IrCu (P-1)

The starting structure is that of AlCu (P-1), with Al replaced by Ir.

Method
We optimised the atoms and lattice with plane-wave r2SCAN in VASP, keeping the symmetry. For comparison we relaxed it with PBEsol (VASP) and the machine-learned potential PET-OMAD-S.

Computing times, on virtual CPUs of a shared Intel Xeon server
Method | k-points | One run
r2SCAN (VASP) | 8×6×6 | not given
r2SCAN (GPAW) | 8×6×6 | 12 min on 8 CPUs
PBEsol (VASP) | 8×6×6 | not given
revTPSS (VASP) | 8×6×6 | not given
PET-OMAD-S | n/a | under 1 s on 1 CPU
One run is the wall time to compute the 10-atom cell from scratch, at fixed geometry with those k-points, plus any analysis of its bands, orbitals and charges, which differs between methods.

A machine-learned potential finds that this structure, once disturbed, distorts and gains at least 294 meV per atom. The density of states is a broadened average over interpolated bands, and can be 20% or more from the value at the Fermi level itself.

Structure
The crystal is triclinic (P-1). Its primitive cell in extended XYZ format, in Å:
10
Lattice="4.3602 0.1657 0.2433 2.3863 5.8761 0.1619 2.5677 2.1428 5.6276" pbc="T T T"
Cu 0 0 0
Cu 4.325 1.889 1.936
Cu 4.989 6.296 4.096
Cu 6.815 5.342 2.672
Cu 2.499 2.843 3.361
Ir 4.657 4.092 3.016
Ir 7.095 5.22 5.235
Ir 2.219 2.965 0.797
Ir 4.756 1.877 4.535
Ir 4.558 6.307 1.497

Stability
At 0 K, PET-OMAD-S finds it unstable, with imaginary vibration in a supercell of 80 atoms (down to 34i cm⁻¹). In r2SCAN another structure, of space group R-3m, lies 351 meV/atom lower.

Properties
Property | r2SCAN | PBEsol | PET-OMAD-S
Formation energy (eV/atom) | 0.438 | 0.481 | 0.450
Volume per atom (Å³) | 13.81 | 13.56 | 13.52
Bulk modulus (GPa) | n/a | n/a | 217
Density of states at E_F (states/eV per atom) | 1.17 | 1.26 | n/a

It has no band gap in r2SCAN, and the states at the Fermi level are mainly Ir d.